Relaxed structures: In5PAs4

Films of In5PAs4 were cut with (001), (100) or (110) faces. Each has the bulk's composition, and bare surfaces. Indices refer to the conventional cell of the ordered crystal (I4/mmm). On the cubic axes of the simpler crystal in which P and As aren't told apart, (001) is of the type {100}, (100) is of the type {110} and (110) is of the type {100}. The in-plane lattice was held at the bulk's, and all atoms relaxed.

The (001) surface of In5PAs4 (I4/mmm), 14.0 Å film, relaxed in r2SCAN:
10
Lattice="3.9859 0 0 0 3.9859 0 0 0 24.252" pbc="T T F"
As 1.993 1.993 6.458
In 0 0 6.598
In 1.993 1.993 9.321
As 0 0 9.387
In 0 0 12.126
P 1.993 1.993 12.126
As 0 0 14.865
In 1.993 1.993 14.931
In 0 0 17.653
As 1.993 1.993 17.794

The (001) surface of In5PAs4 (I4/mmm), 14.0 Å film, relaxed in PBEsol:
10
Lattice="3.9708 0 0 0 3.9708 0 0 0 24.252" pbc="T T F"
As 1.985 1.985 6.502
In 0 0 6.642
In 1.985 1.985 9.347
As 0 0 9.418
In 0 0 12.126
P 1.985 1.985 12.126
As 0 0 14.834
In 1.985 1.985 14.905
In 0 0 17.61
As 1.985 1.985 17.75

The (100) surface of In5PAs4 (I4/mmm), 7.9 Å film, relaxed in r2SCAN:
40
Lattice="28.3411 0 0 0 3.9859 0 0 0 18.9561" pbc="T T F"
As 2.809 1.993 6.278
As 25.532 1.993 6.278
As 8.621 1.993 6.386
As 19.72 1.993 6.386
P 14.171 1.993 6.623
In 0 1.993 6.711
In 5.688 1.993 6.667
In 22.653 1.993 6.667
In 11.433 1.993 6.796
In 16.908 1.993 6.796
In 2.777 0 8.117
In 25.564 0 8.117
In 8.513 0 8.224
In 19.828 0 8.224
In 14.171 0 8.303
P 0 0 8.378
As 5.689 0 8.487
As 22.652 0 8.487
As 11.366 0 8.648
As 16.975 0 8.648
As 2.804 1.993 10.308
As 25.537 1.993 10.308
As 8.482 1.993 10.469
As 19.859 1.993 10.469
P 14.171 1.993 10.578
In 0 1.993 10.654
In 5.657 1.993 10.732
In 22.684 1.993 10.732
In 11.394 1.993 10.839
In 16.947 1.993 10.839
In 2.738 0 12.16
In 14.171 0 12.245
In 25.603 0 12.16
P 0 0 12.333
In 8.483 0 12.289
In 19.858 0 12.289
As 5.55 0 12.57
As 22.791 0 12.57
As 11.362 0 12.678
As 16.979 0 12.678

The (100) surface of In5PAs4 (I4/mmm), 7.9 Å film, relaxed in PBEsol:
40
Lattice="28.0691 0 0 0 3.9708 0 0 0 18.9561" pbc="T T F"
As 2.79 1.985 6.294
As 25.279 1.985 6.294
As 8.509 1.985 6.386
As 19.561 1.985 6.386
In 0 1.985 6.724
In 5.643 1.985 6.68
P 14.035 1.985 6.665
In 22.426 1.985 6.68
In 11.323 1.985 6.795
In 16.746 1.985 6.795
In 2.75 0 8.137
In 25.319 0 8.137
In 8.423 0 8.225
In 19.647 0 8.225
P 0 0 8.441
In 14.035 0 8.362
As 5.63 0 8.532
As 22.44 0 8.532
As 11.227 0 8.674
As 16.842 0 8.674
As 2.807 1.985 10.282
As 25.262 1.985 10.282
As 8.405 1.985 10.424
As 19.664 1.985 10.424
P 14.035 1.985 10.515
In 0 1.985 10.594
In 5.612 1.985 10.731
In 22.457 1.985 10.731
In 11.284 1.985 10.819
In 16.785 1.985 10.819
In 2.712 0 12.161
In 14.035 0 12.233
In 25.358 0 12.161
P 0 0 12.291
In 8.391 0 12.276
In 19.678 0 12.276
As 5.526 0 12.57
As 22.543 0 12.57
As 11.245 0 12.662
As 16.824 0 12.662

The (110) surface of In5PAs4 (I4/mmm), 11.2 Å film, relaxed in r2SCAN:
40
Lattice="5.637 0 0 -2.8185 14.1705 0 0 0 21.4231" pbc="T T F"
As 0 2.787 6.377
As 2.818 5.638 6.392
As 0 8.532 6.392
As 2.818 11.384 6.377
P 2.818 0 6.619
In 2.818 2.756 6.644
In 0 5.674 6.632
In 2.818 8.497 6.632
In 0 11.414 6.644
In 0 0 6.732
In 0 2.759 9.167
In 2.818 5.673 9.175
In 0 8.498 9.175
In 2.818 11.411 9.167
In 2.818 0 9.292
P 0 0 9.422
As 2.818 2.841 9.417
As 0 5.65 9.399
As 2.818 8.52 9.399
As 0 11.329 9.417
P 2.818 0 12.001
As 0 2.841 12.006
As 2.818 5.65 12.024
As 0 8.52 12.024
As 2.818 11.329 12.006
In 0 0 12.131
In 0 5.673 12.248
In 2.818 8.498 12.248
In 2.818 2.759 12.256
In 0 11.411 12.256
In 2.818 0 14.691
P 0 0 14.804
In 0 2.756 14.779
In 2.818 5.674 14.791
In 0 8.497 14.791
In 2.818 11.414 14.779
As 2.818 2.787 15.046
As 0 5.638 15.031
As 2.818 8.532 15.031
As 0 11.384 15.046

The (110) surface of In5PAs4 (I4/mmm), 11.2 Å film, relaxed in PBEsol:
40
Lattice="5.6156 0 0 -2.8078 14.0346 0 0 0 21.4231" pbc="T T F"
As 0 2.778 6.386
As 2.808 5.585 6.408
As 0 8.449 6.408
As 2.808 11.257 6.386
P 2.808 0 6.644
In 2.808 2.73 6.681
In 0 5.619 6.669
In 2.808 8.416 6.669
In 0 11.304 6.681
In 0 0 6.753
In 0 2.728 9.149
In 2.808 11.306 9.149
In 2.808 5.624 9.162
In 0 8.411 9.162
In 2.808 0 9.294
P 0 0 9.437
As 0 5.591 9.434
As 2.808 8.443 9.434
As 2.808 2.816 9.455
As 0 11.219 9.455
P 2.808 0 11.987
As 0 2.816 11.969
As 2.808 5.591 11.989
As 0 8.443 11.989
As 2.808 11.219 11.969
In 0 0 12.129
In 2.808 2.728 12.274
In 0 5.624 12.261
In 2.808 8.411 12.261
In 0 11.306 12.274
In 2.808 0 14.67
In 0 2.73 14.742
In 2.808 11.304 14.742
P 0 0 14.779
In 2.808 5.619 14.754
In 0 8.416 14.754
As 2.808 2.778 15.037
As 0 5.585 15.015
As 2.808 8.449 15.015
As 0 11.257 15.037
